Relaxed structures: AgCu2Al3

Films of AgCu2Al3 with (100) faces were cut to different thicknesses. Each has the bulk's composition, and bare surfaces. Indices refer to the conventional cell of the ordered crystal (C2). The in-plane lattice was held at the bulk's, and all atoms relaxed.

The (100) surface of AgCu2Al3 (C2), 4.5 Å film, relaxed in PBEsol (VASP):
12
Lattice="4.6737 0 0 0 8.0077 0 0 0 15.2698" pbc="T T F"
Al 0.628 4.071 6.32
Ag 0.629 6.704 6.376
Al 0.594 1.412 6.497
Cu 2.949 2.654 6.554
Cu 2.958 5.253 6.622
Al 2.963 7.934 6.56
Cu 3.69 1.249 8.648
Al 3.685 3.93 8.71
Cu 3.699 6.658 8.716
Al 1.38 5.415 8.773
Al 1.347 0.067 8.95
Ag 1.346 2.7 8.893

The (100) surface of AgCu2Al3 (C2), 6.8 Å film, relaxed in PBEsol (VASP):
18
Lattice="4.6737 0 0 0 8.0077 0 0 0 17.5397" pbc="T T F"
Al 0.57 4.07 6.318
Al 0.574 1.423 6.365
Ag 0.612 6.706 6.398
Al 2.96 7.952 6.527
Cu 2.97 2.639 6.564
Cu 2.92 5.241 6.682
Al 1.316 0.07 8.77
Cu 3.653 1.24 8.77
Ag 1.316 2.69 8.77
Al 3.653 3.936 8.77
Al 1.316 5.402 8.77
Cu 3.653 6.673 8.77
Cu 4.386 5.241 10.858
Cu 4.336 2.639 10.976
Al 4.347 7.952 11.012
Ag 2.021 6.706 11.141
Al 2.058 1.423 11.174
Al 2.063 4.07 11.222

The (100) surface of AgCu2Al3 (C2), 9.1 Å film, relaxed in PBEsol (VASP):
24
Lattice="4.6737 0 0 0 8.0077 0 0 0 19.8095" pbc="T T F"
Al 0.575 4.07 6.28
Al 0.59 1.425 6.372
Ag 0.608 6.712 6.379
Cu 2.988 2.633 6.593
Al 2.968 7.958 6.566
Cu 2.916 5.244 6.663
Al 3.658 3.947 8.747
Al 1.296 5.408 8.701
Al 1.254 0.068 8.763
Cu 3.619 1.234 8.83
Ag 1.29 2.693 8.758
Cu 3.649 6.654 8.793
Cu 4.315 2.65 11.016
Al 2.037 4.072 11.046
Cu 4.346 5.238 10.98
Al 1.995 1.404 11.108
Ag 2.001 6.696 11.051
Al 4.306 7.951 11.062
Cu 0.374 1.24 13.147
Al 0.322 3.955 13.244
Cu 0.303 6.637 13.216
Ag 2.683 2.708 13.431
Al 2.701 5.429 13.437
Al 2.716 0.066 13.53
